Relaxed structures: MgSnAs2

In MgSnAs2, one As atom in 14 (next to 3 Mg and 1 Sn) was replaced by C, Ge or Te. All runs used one cell of 28 atoms, in which the atoms and the lattice relaxed.

C substituting for As (next to 3 Mg and 1 Sn) in MgSnAs2 (R3m), 1 in 14, relaxed in PBEsol:
{"group": "R3", "cell": {"a": 11.117, "c": 20.704}, "sites": [["As", "3a", 0, 0, 0.5679], ["As", "9b", 0.0468, 0.2351, 0.2318], ["As", "9b", 0.0488, 0.2488, 0.7436], ["As", "9b", 0.1458, 0.7114, 0.5683], ["As", "9b", 0.1469, 0.7288, 0.0791], ["C", "3a", 0, 0, 0.066], ["Mg", "3a", 0, 0, 0.4384], ["Mg", "9b", 0.0366, 0.1936, 0.099], ["Mg", "9b", 0.1422, 0.7145, 0.438], ["Sn", "3a", 0, 0, 0.9668], ["Sn", "9b", 0.049, 0.2412, 0.6207], ["Sn", "9b", 0.1424, 0.714, 0.9563]]}

Ge substituting for As (next to 3 Mg and 1 Sn) in MgSnAs2 (R3m), 1 in 14, relaxed in PBEsol:
{"group": "R3", "cell": {"a": 11.325, "c": 20.912}, "sites": [["As", "3a", 0, 0, 0.4331], ["As", "9b", 0.0459, 0.8091, 0.593], ["As", "9b", 0.0477, 0.8129, 0.0989], ["As", "9b", 0.1411, 0.4267, 0.4334], ["As", "9b", 0.1484, 0.4301, 0.9243], ["Ge", "3a", 0, 0, 0.9137], ["Mg", "3a", 0, 0, 0.5633], ["Mg", "9b", 0.0521, 0.8113, 0.2282], ["Mg", "9b", 0.1358, 0.4201, 0.5624], ["Sn", "3a", 0, 0, 0.0372], ["Sn", "9b", 0.0473, 0.8083, 0.7147], ["Sn", "9b", 0.1443, 0.4281, 0.0459]]}

Te substituting for As (next to 3 Mg and 1 Sn) in MgSnAs2 (R3m), 1 in 14, relaxed in PBEsol:
{"group": "R3", "cell": {"a": 11.456, "c": 20.81}, "sites": [["As", "3a", 0, 0, 0.4321], ["As", "9b", 0.0435, 0.808, 0.5899], ["As", "9b", 0.0503, 0.8046, 0.0999], ["As", "9b", 0.1428, 0.4284, 0.4306], ["As", "9b", 0.146, 0.4303, 0.9228], ["Mg", "3a", 0, 0, 0.5633], ["Mg", "9b", 0.0491, 0.811, 0.2302], ["Mg", "9b", 0.1291, 0.4103, 0.5591], ["Sn", "3a", 0, 0, 0.0596], ["Sn", "9b", 0.0476, 0.8098, 0.7123], ["Sn", "9b", 0.1431, 0.4309, 0.0453], ["Te", "3a", 0, 0, 0.9248]]}
